Relaxed structures: Sr3Ga2As4

Biaxial strain was applied to Sr3Ga2As4 in the (100) plane. Positive strain is tensile. The atoms and the rest of the lattice relaxed, so that the only stress is the imposed one.

Sr3Ga2As4 (C2/c), relaxed in HSE06 (VASP):
{"group": "C2/c", "cell": {"a": 13.567, "b": 10.525, "c": 6.828, "beta": 90.21}, "sites": [["As", "8f", 0.1174, 0.3245, 0.4774], ["As", "8f", 0.1565, 0.0842, 0.9278], ["Ga", "8f", 0.2039, 0.1207, 0.5832], ["Sr", "4e", 0, 0.1, 0.25], ["Sr", "8f", 0.1237, 0.3724, 0.9653]]}

Sr3Ga2As4 (C2/c), relaxed in PBEsol (GPAW):
{"group": "C2/c", "cell": {"a": 13.47, "b": 10.478, "c": 6.772, "beta": 90.63}, "sites": [["As", "8f", 0.1153, 0.3256, 0.4756], ["As", "8f", 0.1557, 0.0864, 0.9305], ["Ga", "8f", 0.2039, 0.1215, 0.5831], ["Sr", "4e", 0, 0.0997, 0.25], ["Sr", "8f", 0.1235, 0.3734, 0.9658]]}

Sr3Ga2As4 (C2/c), -1.6% biaxial strain in the (100) plane, relaxed in HSE06 (VASP):
{"group": "C2/c", "cell": {"a": 13.704, "b": 10.356, "c": 6.719, "beta": 90.58}, "sites": [["As", "8f", 0.1174, 0.3253, 0.475], ["As", "8f", 0.1573, 0.0854, 0.9309], ["Ga", "8f", 0.2048, 0.1215, 0.5836], ["Sr", "4e", 0, 0.099, 0.25], ["Sr", "8f", 0.1237, 0.3731, 0.9681]]}

Sr3Ga2As4 (C2/c), -1.6% biaxial strain in the (100) plane, relaxed in PBEsol (GPAW):
{"group": "C2/c", "cell": {"a": 13.607, "b": 10.311, "c": 6.663, "beta": 90.98}, "sites": [["As", "8f", 0.1151, 0.3261, 0.4733], ["As", "8f", 0.157, 0.0875, 0.9344], ["Ga", "8f", 0.2052, 0.1226, 0.584], ["Sr", "4e", 0, 0.0981, 0.25], ["Sr", "8f", 0.1232, 0.3738, 0.9679]]}

Sr3Ga2As4 (C2/c), -1.6% biaxial strain in the (100) plane, relaxed in r2SCAN (VASP):
{"group": "C2/c", "cell": {"a": 13.691, "b": 10.361, "c": 6.728, "beta": 90.52}, "sites": [["As", "8f", 0.1176, 0.3253, 0.475], ["As", "8f", 0.1571, 0.0855, 0.9302], ["Ga", "8f", 0.2043, 0.1213, 0.5835], ["Sr", "4e", 0, 0.0993, 0.25], ["Sr", "8f", 0.1236, 0.3732, 0.9675]]}

Sr3Ga2As4 (C2/c), -0.8% biaxial strain in the (100) plane, relaxed in HSE06 (VASP):
{"group": "C2/c", "cell": {"a": 13.638, "b": 10.44, "c": 6.773, "beta": 90.4}, "sites": [["As", "8f", 0.1174, 0.325, 0.4762], ["As", "8f", 0.1568, 0.0848, 0.9293], ["Ga", "8f", 0.2043, 0.1211, 0.5834], ["Sr", "4e", 0, 0.0995, 0.25], ["Sr", "8f", 0.1237, 0.3728, 0.967]]}

Sr3Ga2As4 (C2/c), -0.8% biaxial strain in the (100) plane, relaxed in PBEsol (GPAW):
{"group": "C2/c", "cell": {"a": 13.539, "b": 10.394, "c": 6.718, "beta": 90.82}, "sites": [["As", "8f", 0.1153, 0.3259, 0.4745], ["As", "8f", 0.1563, 0.087, 0.9323], ["Ga", "8f", 0.2045, 0.122, 0.5835], ["Sr", "4e", 0, 0.0989, 0.25], ["Sr", "8f", 0.1234, 0.3736, 0.9672]]}

Sr3Ga2As4 (C2/c), -0.8% biaxial strain in the (100) plane, relaxed in r2SCAN (VASP):
{"group": "C2/c", "cell": {"a": 13.626, "b": 10.445, "c": 6.783, "beta": 90.31}, "sites": [["As", "8f", 0.1175, 0.325, 0.476], ["As", "8f", 0.1567, 0.0849, 0.9282], ["Ga", "8f", 0.2039, 0.1209, 0.5827], ["Sr", "4e", 0, 0.0999, 0.25], ["Sr", "8f", 0.1237, 0.3729, 0.9661]]}

Sr3Ga2As4 (C2/c), +0.8% biaxial strain in the (100) plane, relaxed in HSE06 (VASP):
{"group": "C2/c", "cell": {"a": 13.496, "b": 10.609, "c": 6.883, "beta": 90.0}, "sites": [["As", "8f", 0.1173, 0.3239, 0.0214], ["As", "8f", 0.1563, 0.0835, 0.5736], ["Ga", "8f", 0.2036, 0.1204, 0.9169], ["Sr", "4e", 0, 0.1005, 0.25], ["Sr", "8f", 0.1237, 0.372, 0.5372]]}

Sr3Ga2As4 (C2/c), +0.8% biaxial strain in the (100) plane, relaxed in PBEsol (GPAW):
{"group": "C2/c", "cell": {"a": 13.399, "b": 10.562, "c": 6.826, "beta": 90.42}, "sites": [["As", "8f", 0.1153, 0.3251, 0.4768], ["As", "8f", 0.1552, 0.0857, 0.9287], ["Ga", "8f", 0.2034, 0.1211, 0.5828], ["Sr", "4e", 0, 0.1004, 0.25], ["Sr", "8f", 0.1236, 0.3731, 0.9637]]}

Sr3Ga2As4 (C2/c), +0.8% biaxial strain in the (100) plane, relaxed in r2SCAN (VASP):
{"group": "C2/c", "cell": {"a": 13.487, "b": 10.614, "c": 6.893, "beta": 90.05}, "sites": [["As", "8f", 0.1173, 0.324, 0.0215], ["As", "8f", 0.1561, 0.0836, 0.5744], ["Ga", "8f", 0.2033, 0.1203, 0.9171], ["Sr", "4e", 0, 0.1009, 0.25], ["Sr", "8f", 0.1238, 0.3722, 0.5382]]}

Sr3Ga2As4 (C2/c), +1.6% biaxial strain in the (100) plane, relaxed in HSE06 (VASP):
{"group": "C2/c", "cell": {"a": 13.422, "b": 10.693, "c": 6.938, "beta": 90.25}, "sites": [["As", "8f", 0.117, 0.3231, 0.0202], ["As", "8f", 0.1562, 0.0828, 0.575], ["Ga", "8f", 0.2033, 0.1202, 0.917], ["Sr", "4e", 0, 0.101, 0.25], ["Sr", "8f", 0.1238, 0.3714, 0.5406]]}

Sr3Ga2As4 (C2/c), +1.6% biaxial strain in the (100) plane, relaxed in PBEsol (GPAW):
{"group": "C2/c", "cell": {"a": 13.327, "b": 10.646, "c": 6.88, "beta": 90.18}, "sites": [["As", "8f", 0.1152, 0.3245, 0.478], ["As", "8f", 0.1548, 0.0849, 0.927], ["Ga", "8f", 0.2029, 0.1208, 0.5825], ["Sr", "4e", 0, 0.1011, 0.25], ["Sr", "8f", 0.1238, 0.3726, 0.9606]]}

Sr3Ga2As4 (C2/c), +1.6% biaxial strain in the (100) plane, relaxed in r2SCAN (VASP):
{"group": "C2/c", "cell": {"a": 13.416, "b": 10.698, "c": 6.948, "beta": 90.28}, "sites": [["As", "8f", 0.1171, 0.3233, 0.0203], ["As", "8f", 0.156, 0.0829, 0.5755], ["Ga", "8f", 0.2031, 0.1201, 0.9168], ["Sr", "4e", 0, 0.1014, 0.25], ["Sr", "8f", 0.1239, 0.3716, 0.5416]]}

Sr3Ga2As4 (C2/c), +1.6% biaxial strain in the (100) plane, other dimensions held, relaxed in HSE06 (VASP):
{"group": "C2/c", "cell": {"a": 13.567, "b": 10.693, "c": 6.937, "beta": 90.22}, "sites": [["As", "8f", 0.118, 0.3234, 0.4791], ["As", "8f", 0.1563, 0.0829, 0.926], ["Ga", "8f", 0.2036, 0.1203, 0.584], ["Sr", "4e", 0, 0.1006, 0.25], ["Sr", "8f", 0.1241, 0.3713, 0.9626]]}

Sr3Ga2As4 (C2/c), +1.6% biaxial strain in the (100) plane, other dimensions held, relaxed in PBEsol (GPAW):
{"group": "C2/c", "cell": {"a": 13.47, "b": 10.646, "c": 6.88, "beta": 90.64}, "sites": [["As", "8f", 0.1162, 0.3247, 0.4775], ["As", "8f", 0.1551, 0.085, 0.9284], ["Ga", "8f", 0.2034, 0.1209, 0.5838], ["Sr", "4e", 0, 0.1006, 0.25], ["Sr", "8f", 0.124, 0.3726, 0.9639]]}

Sr3Ga2As4 (C2/c), +1.6% biaxial strain in the (100) plane, other dimensions held, relaxed in r2SCAN (VASP):
{"group": "C2/c", "cell": {"a": 13.557, "b": 10.698, "c": 6.947, "beta": 90.17}, "sites": [["As", "8f", 0.118, 0.3235, 0.4791], ["As", "8f", 0.1562, 0.083, 0.9256], ["Ga", "8f", 0.2035, 0.1201, 0.5842], ["Sr", "4e", 0, 0.101, 0.25], ["Sr", "8f", 0.1241, 0.3716, 0.9616]]}
